Relaxed structures: PbSi2S

Hydrostatic pressure was applied to PbSi2S. The atoms and the lattice relaxed at each pressure.

PbSi2S (Cm), at 1.5 GPa, relaxed in rev-vdW-DF2 (VASP):
{"group": "Cm", "cell": {"a": 16.017, "b": 3.253, "c": 11.401, "beta": 118.04}, "sites": [["Pb", "2a", 0.0484, 0.5, 0.0659], ["Pb", "2a", 0.2276, 0, 0.3483], ["Pb", "2a", 0.3756, 0, 0.7589], ["S", "2a", 0.0733, 0, 0.792], ["S", "2a", 0.1584, 0.5, 0.592], ["S", "2a", 0.4753, 0.5, 0.2949], ["Si", "2a", 0.0702, 0, 0.5986], ["Si", "2a", 0.1839, 0.5, 0.9349], ["Si", "2a", 0.2457, 0, 0.1158], ["Si", "2a", 0.3309, 0.5, 0.9329], ["Si", "2a", 0.3992, 0, 0.1335], ["Si", "2a", 0.4116, 0.5, 0.4322]]}

PbSi2S (Cm), at 3 GPa, relaxed in rev-vdW-DF2 (VASP):
{"group": "Cm", "cell": {"a": 15.738, "b": 3.23, "c": 11.201, "beta": 117.51}, "sites": [["Pb", "2a", 0.1272, 0.5, 0.254], ["Pb", "2a", 0.2783, 0.5, 0.6494], ["Pb", "2a", 0.4524, 0, 0.9387], ["S", "2a", 0.0223, 0, 0.7021], ["S", "2a", 0.34, 0, 0.4078], ["S", "2a", 0.427, 0.5, 0.2054], ["Si", "2a", 0.091, 0, 0.5661], ["Si", "2a", 0.0993, 0.5, 0.8642], ["Si", "2a", 0.1649, 0, 0.0678], ["Si", "2a", 0.2532, 0.5, 0.88], ["Si", "2a", 0.3137, 0, 0.0632], ["Si", "2a", 0.4307, 0.5, 0.4014]]}

PbSi2S (Cm), at 4.5 GPa, relaxed in rev-vdW-DF2 (VASP):
{"group": "Cm", "cell": {"a": 15.521, "b": 3.208, "c": 11.041, "beta": 117.09}, "sites": [["Pb", "2a", 0.0476, 0.5, 0.0588], ["Pb", "2a", 0.2159, 0, 0.3518], ["Pb", "2a", 0.3712, 0, 0.7346], ["S", "2a", 0.0729, 0, 0.7974], ["S", "2a", 0.1611, 0.5, 0.5935], ["S", "2a", 0.4793, 0.5, 0.3004], ["Si", "2a", 0.0682, 0, 0.5988], ["Si", "2a", 0.189, 0.5, 0.9381], ["Si", "2a", 0.2477, 0, 0.1233], ["Si", "2a", 0.3387, 0.5, 0.9307], ["Si", "2a", 0.4019, 0, 0.1372], ["Si", "2a", 0.4065, 0.5, 0.4354]]}
